Na4Mn3FeO8 (P2/m)

The starting structure is that of Li4Cr3NiO8 (P2/m), with Cr replaced by Mn, Li replaced by Na, and Ni replaced by Fe.

Method
VASP relaxed the atoms and the lattice in PBE+U, with PBE PAW potentials (O, Na_pv, Mn_pv, Fe_pv), a 520 eV cutoff, Gaussian smearing of 0.05 eV, U = 3.9 eV on Mn d, U = 5.3 eV on Fe d and 4×4×4 k-points along the computed cell's own vectors. r2SCAN was run once at that geometry, with no U, from the same starting spins. The spins are collinear and spin–orbit coupling is left out, so no moment has an orbital part. An atom's moment is the part within a sphere round it, so the atoms' moments needn't add up to the cell's. In a test, such moments on V to Ni lay typically 0.2 to 0.4 μB from measured ordered moments. In a test, a search of spin orders like the one below ended with antiparallel spins for three in four known antiferromagnets, and with parallel ones for seven in eight ferromagnets.

Computing times, on virtual CPUs of a shared Intel Xeon server
Method | k-points | Work | Runs | Total CPU time
PBE+U (VASP) | 4×4×4 | 1 cell of 16 atoms, relaxed | 6 | 91 min
r2SCAN (VASP) | 4×4×4 | 1 cell of 16 atoms, fixed geometry | 1 | 38 min
A total includes any relaxation, mostly from another method's geometry, and further runs for band edges, spin states, other properties or references, whose cells and meshes can differ.

The PBE+U formation energy is against the pure elements, each relaxed by the same method but with no U on Mn or Fe. It includes the fitted corrections of Wang et al. (2021) that the Materials Project uses: −0.687 eV for each O, −1.668 eV for each Mn and −2.256 eV for each Fe. In a test on known compounds, such values lay typically 0.05 eV per atom from measured enthalpies, and over 0.18 in one case of ten. It doesn't show whether the crystal is stable against other compounds.

Structure
The crystal is monoclinic (P2/m). Its 16-atom cell in extended XYZ format, in Å:
16
Lattice="5.6214 0 -0.1427 0 5.8867 0 -2.0389 0 5.458" pbc="T T T"
O 2.732 0 4.296
O 2.828 2.943 4.24
O 3.572 4.392 1.037
O 0.011 4.392 4.278
O 3.572 1.494 1.037
O 0.85 0 1.02
O 0.011 1.494 4.278
O 0.754 2.943 1.075
Na -1.019 0 2.729
Na -1.019 2.943 2.729
Na 1.791 4.402 2.658
Na 1.791 1.485 2.658
Mn 0 4.404 0
Mn 0 1.483 0
Mn 2.811 2.943 -0.071
Fe 2.811 0 -0.071

Spin moments in μB, in the same order of atoms:
PBE+U: 0.06 −0.03 0.09 0.09 0.17 0.06 0.17 −0.03 0.00 0.00 0.00 0.00 −3.85 3.84 −3.86 4.26
r2SCAN: 0.07 −0.04 0.09 0.09 0.19 0.07 0.19 −0.04 0.00 0.00 0.00 0.00 −3.71 3.70 −3.73 4.08

Results
Property | Method and value
Net spin moment of the 16-atom cell | PBE+U gives 1.00 μB, r2SCAN gives 1.00 μB
Formation energy | PBE+U gives −1.968 eV/atom
Volume | PBE+U gives 11.18 Å³ per atom

In PBE+U the state given has antiparallel spins that don't cancel, and a gap at the computed k-points. Its spins started with sizes of 5 μB on Mn and 5 μB on Fe. The crystal was first relaxed from a start with parallel spins, and two other patterns of signs were then tried at that geometry. The lower lay 34 meV per atom of Fe or Mn below the first state, so it was relaxed in its turn and is the one given. The first had parallel spins, with a net moment of 17.00 μB for this cell. An order that wasn't tried may lie lower. The relaxation kept the symmetry of the atoms and their starting spins. Any distortions of under 0.02 Å were then averaged out.